Relaxed structures: Fe3PtNi4

One point defect at a time was put into Fe3PtNi4: Fe vacancy (next to 4 Fe and 8 Ni); Fe vacancy (next to 2 Fe, 8 Ni and 2 Pt); Ni-on-Pt antisite. The perfect cell has 32 atoms. Its lattice was held, and the atoms relaxed.

Fe3PtNi4 (I4/mmm), spin-polarized, relaxed in r2SCAN+rVV10:
{"group": "I4/mmm", "cell": {"a": 5.097, "c": 7.178}, "sites": [["Fe", "2b", 0, 0, 0.5], ["Fe", "4c", 0, 0.5, 0], ["Ni", "8f", 0.25, 0.25, 0.25], ["Pt", "2a", 0, 0, 0]]}

A neutral Fe vacancy (next to 4 Fe and 8 Ni) in Fe3PtNi4 (I4/mmm), 32-atom cell, spin-polarized, relaxed in r2SCAN:
{"group": "I4/mmm", "cell": {"a": 7.233, "c": 14.406}, "sites": [["Fe", "2b", 0, 0, 0.5], ["Fe", "4d", 0, 0.5, 0.25], ["Fe", "8f", 0.25, 0.25, 0.25], ["Fe", "8h", 0.2433, 0.2433, 0], ["Ni", "16n", 0, 0.2496, 0.3753], ["Ni", "16n", 0, 0.2501, 0.1255], ["Pt", "4c", 0, 0.5, 0], ["Pt", "4e", 0, 0, 0.2493]]}

A neutral Fe vacancy (next to 4 Fe and 8 Ni) in Fe3PtNi4 (I4/mmm), 32-atom cell, spin-polarized, relaxed in PBEsol:
{"group": "I4/mmm", "cell": {"a": 7.144, "c": 14.34}, "sites": [["Fe", "2b", 0, 0, 0.5], ["Fe", "4d", 0, 0.5, 0.25], ["Fe", "8f", 0.25, 0.25, 0.25], ["Fe", "8h", 0.2457, 0.2457, 0], ["Ni", "16n", 0, 0.2495, 0.3755], ["Ni", "16n", 0, 0.2496, 0.1252], ["Pt", "4c", 0, 0.5, 0], ["Pt", "4e", 0, 0, 0.2489]]}

A neutral Fe vacancy (next to 4 Fe and 8 Ni) in Fe3PtNi4 (I4/mmm), 32-atom cell, spin-polarized, relaxed in r2SCAN+rVV10:
{"group": "I4/mmm", "cell": {"a": 7.208, "c": 14.356}, "sites": [["Fe", "2b", 0, 0, 0.5], ["Fe", "4d", 0, 0.5, 0.25], ["Fe", "8f", 0.25, 0.25, 0.25], ["Fe", "8h", 0.243, 0.243, 0], ["Ni", "16n", 0, 0.2496, 0.3754], ["Ni", "16n", 0, 0.2498, 0.1254], ["Pt", "4c", 0, 0.5, 0], ["Pt", "4e", 0, 0, 0.2494]]}

A neutral Fe vacancy (next to 2 Fe, 8 Ni and 2 Pt) in Fe3PtNi4 (I4/mmm), 32-atom cell, spin-polarized, relaxed in r2SCAN:
{"group": "Fmmm", "cell": {"a": 10.229, "b": 10.229, "c": 14.406}, "sites": [["Fe", "4b", 0, 0, 0.5], ["Fe", "8d", 0.25, 0, 0.25], ["Fe", "8e", 0.25, 0.25, 0], ["Fe", "8f", 0.25, 0.25, 0.25], ["Fe", "8h", 0, 0.2359, 0], ["Fe", "8i", 0, 0, 0.2506], ["Ni", "32p", 0.1244, 0.1257, 0.3766], ["Ni", "32p", 0.1255, 0.1241, 0.1264], ["Pt", "8c", 0, 0.25, 0.25], ["Pt", "8g", 0.2435, 0, 0]]}

A neutral Fe vacancy (next to 2 Fe, 8 Ni and 2 Pt) in Fe3PtNi4 (I4/mmm), 32-atom cell, spin-polarized, relaxed in PBEsol:
{"group": "Fmmm", "cell": {"a": 10.103, "b": 10.103, "c": 14.34}, "sites": [["Fe", "4b", 0, 0, 0.5], ["Fe", "8d", 0.25, 0, 0.25], ["Fe", "8e", 0.25, 0.25, 0], ["Fe", "8f", 0.25, 0.25, 0.25], ["Fe", "8h", 0, 0.2393, 0], ["Fe", "8i", 0, 0, 0.2503], ["Ni", "32p", 0.1249, 0.1254, 0.3765], ["Ni", "32p", 0.1254, 0.1245, 0.1262], ["Pt", "8c", 0, 0.25, 0.25], ["Pt", "8g", 0.2424, 0, 0]]}

A neutral Fe vacancy (next to 2 Fe, 8 Ni and 2 Pt) in Fe3PtNi4 (I4/mmm), 32-atom cell, spin-polarized, relaxed in r2SCAN+rVV10:
{"group": "Fmmm", "cell": {"a": 10.194, "b": 10.194, "c": 14.356}, "sites": [["Fe", "4b", 0, 0, 0.5], ["Fe", "8d", 0.25, 0, 0.25], ["Fe", "8e", 0.25, 0.25, 0], ["Fe", "8f", 0.25, 0.25, 0.25], ["Fe", "8h", 0, 0.2357, 0], ["Fe", "8i", 0, 0, 0.2507], ["Ni", "32p", 0.1245, 0.1257, 0.3767], ["Ni", "32p", 0.1254, 0.124, 0.1263], ["Pt", "8c", 0, 0.25, 0.25], ["Pt", "8g", 0.2431, 0, 0]]}

A neutral Ni-on-Pt antisite in Fe3PtNi4 (I4/mmm), 32-atom cell, spin-polarized, relaxed in r2SCAN:
{"group": "I4/mmm", "cell": {"a": 7.233, "c": 14.406}, "sites": [["Fe", "4c", 0, 0.5, 0], ["Fe", "4e", 0, 0, 0.2495], ["Fe", "8f", 0.25, 0.25, 0.25], ["Fe", "8h", 0.2452, 0.2452, 0], ["Ni", "2a", 0, 0, 0], ["Ni", "16n", 0, 0.2462, 0.1229], ["Ni", "16n", 0, 0.2507, 0.3754], ["Pt", "2b", 0, 0, 0.5], ["Pt", "4d", 0, 0.5, 0.25]]}

A neutral Ni-on-Pt antisite in Fe3PtNi4 (I4/mmm), 32-atom cell, spin-polarized, relaxed in PBEsol:
{"group": "I4/mmm", "cell": {"a": 7.144, "c": 14.34}, "sites": [["Fe", "4c", 0, 0.5, 0], ["Fe", "4e", 0, 0, 0.2495], ["Fe", "8f", 0.25, 0.25, 0.25], ["Fe", "8h", 0.2449, 0.2449, 0], ["Ni", "2a", 0, 0, 0], ["Ni", "16n", 0, 0.2463, 0.123], ["Ni", "16n", 0, 0.251, 0.3756], ["Pt", "2b", 0, 0, 0.5], ["Pt", "4d", 0, 0.5, 0.25]]}

A neutral Ni-on-Pt antisite in Fe3PtNi4 (I4/mmm), 32-atom cell, spin-polarized, relaxed in r2SCAN+rVV10:
{"group": "I4/mmm", "cell": {"a": 7.208, "c": 14.356}, "sites": [["Fe", "4c", 0, 0.5, 0], ["Fe", "4e", 0, 0, 0.2496], ["Fe", "8f", 0.25, 0.25, 0.25], ["Fe", "8h", 0.2451, 0.2451, 0], ["Ni", "2a", 0, 0, 0], ["Ni", "16n", 0, 0.2462, 0.1229], ["Ni", "16n", 0, 0.2507, 0.3754], ["Pt", "2b", 0, 0, 0.5], ["Pt", "4d", 0, 0.5, 0.25]]}
